Relaxed structures: CaV2O5

In CaV2O5, one V atom in 8 was replaced by Mn or W. All runs used one cell of 32 atoms, in which the atoms and the lattice relaxed.

Mn substituting for V in CaV2O5 (Pmmn), 1 in 8, spin-polarized, relaxed in r2SCAN:
32
Lattice="-3.5804 0.0387 4.8881 -3.5804 -0.0387 -4.8881 3.5804 -11.298 -0.0883" pbc="T T T"
Ca -1.79 -5.696 -4.206
V -1.79 -9.584 -3.05
V -1.79 -1.758 -3.031
O -1.79 -7.65 -2.654
O -1.79 -3.691 -2.649
O 0.003 -9.336 -2.345
O -3.571 -1.995 -2.33
O -5.371 -0.018 -2.197
O -1.79 -0.038 -2.222
V 0.005 -7.406 -1.952
V -3.598 -3.929 -1.977
Ca -3.534 -0.042 -0.672
O -3.624 -4.229 -0.361
O 0.043 -4.229 -0.361
O -3.584 -7.088 -0.335
O 0.003 -7.088 -0.335
O -1.79 -9.862 0.207
O 1.79 -9.822 0.217
O -5.371 -1.444 0.231
O -1.79 -1.357 0.381
Ca -1.79 -5.636 0.663
V -1.79 -9.551 1.823
Mn -1.79 -1.693 2.065
O -1.79 -7.615 2.216
O -3.573 -5.629 2.161
O -0.007 -5.629 2.161
O -1.79 -3.642 2.153
O -0.003 -9.297 2.543
O -3.59 -1.956 2.559
V -0.005 -7.368 2.936
V -3.563 -3.89 2.911
Ca -3.627 -0.004 4.216

Mn substituting for V in CaV2O5 (Pmmn), 1 in 8, spin-polarized, relaxed in PBEsol (doubtful):
32
Lattice="-3.552 0.0326 4.8716 -3.552 -0.0326 -4.8716 3.552 -11.3268 -0.0736" pbc="T T T"
Ca -1.776 -5.705 -4.196
V -1.776 -9.603 -3.028
V -1.776 -1.751 -2.882
O -1.776 -7.66 -2.634
O -1.776 -3.74 -2.625
O 0.001 -9.326 -2.381
O -1.776 -11.298 -2.305
O 1.776 -11.313 -2.32
O -3.494 -2.031 -2.187
V 0.004 -7.396 -1.96
V -3.581 -3.938 -1.98
Ca -3.516 -0.112 -0.641
O -3.621 -4.287 -0.37
O 0.069 -4.287 -0.37
O -3.551 -7.097 -0.335
O -0.001 -7.097 -0.335
O -1.776 -9.903 0.24
O 1.776 -9.838 0.222
O -1.776 -1.307 0.229
O -5.328 -1.419 0.352
Ca -1.776 -5.636 0.645
V -1.776 -9.583 1.851
Mn -1.776 -1.659 1.964
O -1.776 -3.658 2.111
O -1.776 -7.644 2.228
O -3.533 -5.65 2.161
O -0.019 -5.65 2.161
O -0.001 -9.293 2.49
O -3.61 -1.999 2.685
V -0.004 -7.363 2.912
V -3.523 -3.905 2.892
Ca -3.588 -0.08 4.231

Mn substituting for V in CaV2O5 (Pmmn), 1 in 8, spin-polarized, relaxed in HSE06:
32
Lattice="-3.5736 0.0374 4.9676 -3.5736 -0.0374 -4.9676 3.5736 -11.2986 -0.0867" pbc="T T T"
Ca -1.787 -5.696 -4.296
V -1.787 -9.59 -3.071
V -1.787 -1.742 -3.046
O -1.787 -7.652 -2.723
O -1.787 -3.679 -2.714
O 0 -9.336 -2.36
O -3.569 -1.993 -2.35
O -5.36 -0.028 -2.19
O -1.787 -0.038 -2.199
V 0.003 -7.398 -2.018
V -3.584 -3.941 -2.037
Ca -3.532 -0.037 -0.664
O -3.575 -7.071 -0.42
O 0.001 -7.071 -0.42
O -3.602 -4.254 -0.438
O 0.029 -4.254 -0.438
O -1.787 -9.884 0.296
O 1.787 -9.84 0.295
O -5.36 -1.409 0.317
O -1.787 -1.341 0.463
Ca -1.787 -5.639 0.658
V -1.787 -9.562 1.893
O -3.566 -5.632 2.144
O -0.007 -5.632 2.144
Mn -1.787 -1.692 2.122
O -1.787 -7.621 2.235
O -1.787 -3.628 2.193
O 0 -9.299 2.607
O -3.578 -1.956 2.617
V -0.003 -7.361 2.949
V -3.563 -3.904 2.931
Ca -3.615 0 4.304

W substituting for V in CaV2O5 (Pmmn), 1 in 8, spin-polarized, relaxed in r2SCAN:
32
Lattice="-3.5945 -0.0284 4.9408 -3.5945 0.0284 -4.9408 3.5945 -11.3614 0.0659" pbc="T T T"
Ca -1.797 -5.652 -4.143
V -1.797 -9.563 -2.975
V -1.797 -1.715 -3.04
O -1.797 -7.652 -2.59
O -1.797 -3.653 -2.607
O -0.002 -9.347 -2.252
O -3.609 -1.984 -2.286
O -5.392 0.003 -2.277
O 1.797 -11.345 -2.201
V 0.002 -7.415 -1.869
V -3.556 -3.956 -1.852
Ca 0.003 -11.25 -0.689
O -3.601 -7.118 -0.246
O 0.007 -7.118 -0.246
O -3.546 -4.264 -0.215
O -0.049 -4.264 -0.215
O -1.797 -1.487 0.168
O 1.797 -9.958 0.329
O -1.797 -9.933 0.314
O -5.392 -1.426 0.261
Ca -1.797 -5.727 0.802
W -1.797 -1.789 1.888
V -1.797 -9.622 1.961
O -3.601 -5.702 2.302
O 0.007 -5.702 2.302
O -1.797 -7.686 2.356
O -1.797 -3.72 2.385
O 0.002 -9.376 2.689
O -3.58 -2.013 2.655
V -0.002 -7.444 3.072
V -3.633 -3.985 3.089
Ca -0.003 -11.278 4.252

W substituting for V in CaV2O5 (Pmmn), 1 in 8, spin-polarized, relaxed in PBEsol:
32
Lattice="-3.5898 -0.0229 4.87 -3.5898 0.0229 -4.87 3.5898 -11.3231 0.0525" pbc="T T T"
Ca -1.795 -5.653 -4.098
V -1.795 -1.706 -3.006
V -1.795 -9.534 -2.934
O -1.795 -3.636 -2.554
O -1.795 -7.639 -2.526
O 0.001 -9.312 -2.253
O -3.592 -1.996 -2.292
O -1.795 -11.311 -2.21
O 1.795 -11.306 -2.2
V 0.004 -7.39 -1.848
V -3.548 -3.951 -1.836
Ca 0.006 -11.205 -0.682
O -3.601 -7.091 -0.213
O 0.011 -7.091 -0.213
O -3.535 -4.249 -0.196
O -0.055 -4.249 -0.196
O -1.795 -1.485 0.138
O -5.385 -1.414 0.217
O -1.795 -9.892 0.273
O 1.795 -9.927 0.294
Ca -1.795 -5.721 0.771
V -1.795 -9.587 1.923
W -1.795 -1.774 1.868
O -1.795 -7.669 2.336
O -3.595 -5.681 2.279
O 0.005 -5.681 2.279
O -1.795 -3.697 2.386
O -0.001 -9.335 2.617
O -3.588 -2.019 2.578
V -0.004 -7.413 3.022
V -3.632 -3.974 3.034
Ca -0.006 -11.228 4.188

W substituting for V in CaV2O5 (Pmmn), 1 in 8, spin-polarized, relaxed in HSE06:
32
Lattice="-3.5857 -0.0248 5.0242 -3.5857 0.0248 -5.0242 3.5857 -11.3761 0.0587" pbc="T T T"
Ca -1.793 -5.7 -4.231
V -1.793 -1.699 -3.054
V -1.793 -9.588 -2.995
O -1.793 -7.655 -2.662
O -1.793 -3.675 -2.669
O 0 -9.345 -2.265
O -3.61 -2.011 -2.292
O -5.379 0.002 -2.264
O 1.793 -11.353 -2.185
V 0.002 -7.419 -1.94
V -3.55 -3.975 -1.935
Ca -0.003 -11.27 -0.663
O -3.591 -7.093 -0.337
O 0.006 -7.093 -0.337
O -3.536 -4.287 -0.336
O -0.05 -4.287 -0.336
O -1.793 -1.464 0.251
O -5.379 -1.38 0.325
O 1.793 -9.991 0.406
O -1.793 -9.946 0.399
Ca -1.793 -5.772 0.791
V -1.793 -9.643 2.032
W -1.793 -1.777 1.962
O -3.591 -5.703 2.272
O 0.006 -5.703 2.272
O -1.793 -7.684 2.371
O -1.793 -3.736 2.394
O -3.561 -2.036 2.733
O 0 -9.37 2.759
V -0.002 -7.444 3.084
V -3.621 -4 3.089
Ca 0.003 -11.294 4.361
